Relaxed structures: Pb3MgSnS5

Biaxial strain was applied to Pb3MgSnS5 in the (100) plane. Positive strain is tensile. The atoms and the rest of the lattice relaxed, so that the only stress is the imposed one.

Pb3MgSnS5 (I4mm), +1% biaxial strain in the (100) plane, relaxed in PBEsol (VASP):
{"group": "Imm2", "cell": {"a": 4.065, "b": 4.136, "c": 29.0}, "sites": [["Mg", "2b", 0, 0.5, 0.4008], ["Pb", "2b", 0, 0.5, 0.1994], ["Pb", "2b", 0, 0.5, 0.5982], ["Pb", "2b", 0, 0.5, 0.8046], ["S", "2b", 0, 0.5, 0.1027], ["S", "2b", 0, 0.5, 0.314], ["S", "2b", 0, 0.5, 0.4881], ["S", "2b", 0, 0.5, 0.6978], ["S", "2b", 0, 0.5, 0.9018], ["Sn", "2b", 0, 0.5, 0.9925]]}

Pb3MgSnS5 (I4mm), +2% biaxial strain in the (100) plane, relaxed in PBEsol (VASP):
{"group": "Imm2", "cell": {"a": 4.038, "b": 4.177, "c": 29.288}, "sites": [["Mg", "2a", 0, 0, 0.4008], ["Pb", "2a", 0, 0, 0.199], ["Pb", "2a", 0, 0, 0.5989], ["Pb", "2a", 0, 0, 0.8051], ["S", "2a", 0, 0, 0.1034], ["S", "2a", 0, 0, 0.3148], ["S", "2a", 0, 0, 0.4873], ["S", "2a", 0, 0, 0.6974], ["S", "2a", 0, 0, 0.9017], ["Sn", "2a", 0, 0, 0.9916]]}

Pb3MgSnS5 (I4mm), +3% biaxial strain in the (100) plane, relaxed in PBEsol (VASP):
{"group": "Imm2", "cell": {"a": 4.012, "b": 4.218, "c": 29.575}, "sites": [["Mg", "2a", 0, 0, 0.4008], ["Pb", "2a", 0, 0, 0.1986], ["Pb", "2a", 0, 0, 0.5998], ["Pb", "2a", 0, 0, 0.8058], ["S", "2a", 0, 0, 0.1044], ["S", "2a", 0, 0, 0.3155], ["S", "2a", 0, 0, 0.4862], ["S", "2a", 0, 0, 0.697], ["S", "2a", 0, 0, 0.9015], ["Sn", "2a", 0, 0, 0.9905]]}

Pb3MgSnS5 (I4mm), +3% biaxial strain in the (100) plane, other dimensions held, relaxed in PBEsol (VASP):
{"group": "Imm2", "cell": {"a": 4.095, "b": 4.218, "c": 29.575}, "sites": [["Mg", "2a", 0, 0, 0.4007], ["Pb", "2a", 0, 0, 0.1984], ["Pb", "2a", 0, 0, 0.6003], ["Pb", "2a", 0, 0, 0.8063], ["S", "2a", 0, 0, 0.1043], ["S", "2a", 0, 0, 0.3155], ["S", "2a", 0, 0, 0.4858], ["S", "2a", 0, 0, 0.697], ["S", "2a", 0, 0, 0.9014], ["Sn", "2a", 0, 0, 0.9901]]}
